Relaxed structures: NaBiS2

Films of NaBiS2 were cut with (010) or (100) faces. Each has the bulk's composition, and bare surfaces. Indices refer to the conventional cell of the ordered crystal (Fdd2). On the cubic axes of the simpler crystal in which Na and Bi aren't told apart, (010) is of the type {100} and (100) is of the type {110}. The in-plane lattice was held at the bulk's, and all atoms relaxed.

The (100) surface of NaBiS2 (Fdd2), 9.9 Å film, relaxed in PBEsol (GPAW):
20
Lattice="7.0392 -0.0028 0 -2.5537 6.5597 0 0 0 21.0036" pbc="T T F"
S 2.437 3.218 6.546
Na -0.222 4.953 6.522
S 6.858 0 6.551
Bi 4.614 1.644 6.711
S 5.725 3.28 8.435
Bi 3.369 4.92 8.363
S 1.004 6.529 8.429
Na 1.111 1.624 8.462
Na 4.633 1.626 10.502
S 2.062 3.368 10.511
Bi -0.167 4.903 10.502
S -2.405 6.424 10.493
Na 3.354 4.902 12.541
S 3.479 0.024 12.575
Bi 1.122 1.645 12.641
S -1.26 3.246 12.569
Bi 4.656 1.614 14.292
S 6.913 0.156 14.457
S 2.311 3.111 14.453
Na -0.099 4.869 14.482
